Crystal record: BAl2InSb2As2 (Amm2)

BAl2InSb2As2 was derived from GaAl3As4 (Amm2; itself made from AlAs by substitution) by replacing 50% of the As by Sb in an ordered pattern, then replacing Ga by B, then replacing 33.3% of the Al by In in an ordered pattern.

The geometry is from r2SCAN (VASP, 520 eV cutoff) under symmetry constraints. Single-point runs followed with the hybrid B3PW91 (PySCF). Values from PBEsol (VASP) and the machine-learned potential PET-OMAD-S follow a separate relaxation.

Computing times, on virtual CPUs of a shared server
Method | k-points | One run
r2SCAN (VASP) | 10×6×6 | not given
r2SCAN (GPAW) | 10×6×6 | 3.5 min on 8 CPUs
PBEsol (VASP) | 10×6×6 | not given
MS2 (GPAW) | 10×6×6 | 8 min on 6 CPUs
B3PW91 (PySCF) | 5×3×3 | not given
PET-OMAD-S | n/a | under 1 s on 1 CPU
One run is the wall time to compute the 8-atom cell from scratch, at fixed geometry with those k-points, plus any analysis of its bands, orbitals and charges, which differs between methods.

A review of the runs doubts the band gap from B3PW91 (PySCF), as the run may have ended in a false, metastable or unconverged electronic or spin state.

Band gap (eV): r2SCAN gives 0.00, B3PW91 gives 0.20, PBEsol gives 0.00
Formation energy (eV/atom): r2SCAN gives −0.048, PBEsol gives 0.079, PET-OMAD-S gives 0.059
Volume per atom (Å³): r2SCAN gives 24.68, PBEsol gives 24.37, PET-OMAD-S gives 24.21
Bulk modulus (GPa): PET-OMAD-S gives 59

It has no band gap in r2SCAN.

At 0 K, PET-OMAD-S finds no imaginary vibration in a supercell of 16 atoms. Its r2SCAN energy of mixing from BAl3Sb2As2 and BIn3Sb2As2 in the Amm2 structure is +18 meV/atom.

The crystal is orthorhombic, Amm2 (No. 38), with a = 4.088 Å, b = 8.287 Å, c = 11.658 Å. Its sites are In 2a (0, 0, 0.0196); Al 4e (1/2, 0.255, 0.2385); B 2a (0, 0, 0.5068); Sb 2b (1/2, 0, 0.8706), 2b (1/2, 0, 0.3882); As 4d (0, 0.288, 0.1189). Al has 2 As at 2.49 and 2 Sb at 2.55 to 2.74 Å; In has 2 As at 2.65 and 2 Sb at 2.68 Å; B has 2 As at 2.19 and 2 Sb at 2.47 Å.